Relaxed structures: SnSi5C2Ge4

In SnSi5C2Ge4, every Sn atom was replaced by Zr or Pb. Each began in the structure of SnSi5C2Ge4, and the atoms and the lattice relaxed within its symmetry.

SnSi5C2Ge4 (Cm), relaxed in r2SCAN (VASP):
{"group": "Cm", "cell": {"a": 16.189, "b": 3.707, "c": 7.462, "beta": 103.29}, "sites": [["C", "2a", 0.2436, 0.5, 0.1121], ["C", "2a", 0.4115, 0, 0.9502], ["Ge", "2a", 0.0805, 0, 0.8114], ["Ge", "2a", 0.085, 0, 0.266], ["Ge", "2a", 0.2517, 0.5, 0.631], ["Ge", "2a", 0.4223, 0, 0.4731], ["Si", "2a", 0.0118, 0, 0.5014], ["Si", "2a", 0.1714, 0.5, 0.8718], ["Si", "2a", 0.1781, 0.5, 0.2964], ["Si", "2a", 0.344, 0, 0.7046], ["Si", "2a", 0.4756, 0.5, 0.9871], ["Sn", "2a", 0.3245, 0, 0.1448]]}

ZrSi5C2Ge4 (Cm), relaxed in PBE (GPAW):
{"group": "Cm", "cell": {"a": 16.344, "b": 3.759, "c": 7.508, "beta": 104.28}, "sites": [["C", "2a", 0.0827, 0.5, 0.0457], ["C", "2a", 0.2553, 0, 0.8753], ["Ge", "2a", 0.0859, 0.5, 0.5507], ["Ge", "2a", 0.244, 0, 0.3576], ["Ge", "2a", 0.4129, 0.5, 0.7219], ["Ge", "2a", 0.4208, 0.5, 0.1866], ["Si", "2a", 0.0229, 0, 0.0044], ["Si", "2a", 0.1492, 0.5, 0.2921], ["Si", "2a", 0.3191, 0, 0.6946], ["Si", "2a", 0.3269, 0, 0.1198], ["Si", "2a", 0.493, 0.5, 0.4998], ["Zr", "2a", 0.1874, 0.5, 0.9015]]}

PbSi5C2Ge4 (Cm), relaxed in PBE (GPAW):
{"group": "Cm", "cell": {"a": 16.527, "b": 3.771, "c": 7.593, "beta": 103.4}, "sites": [["C", "2a", 0.0855, 0.5, 0.0556], ["C", "2a", 0.2617, 0, 0.8883], ["Ge", "2a", 0.0747, 0.5, 0.5168], ["Ge", "2a", 0.2483, 0, 0.3687], ["Ge", "2a", 0.4167, 0.5, 0.7379], ["Ge", "2a", 0.4188, 0.5, 0.1893], ["Pb", "2a", 0.1744, 0.5, 0.8501], ["Si", "2a", 0.0248, 0, 0.0184], ["Si", "2a", 0.1559, 0.5, 0.2937], ["Si", "2a", 0.3239, 0, 0.7048], ["Si", "2a", 0.3286, 0, 0.1277], ["Si", "2a", 0.4867, 0.5, 0.4988]]}
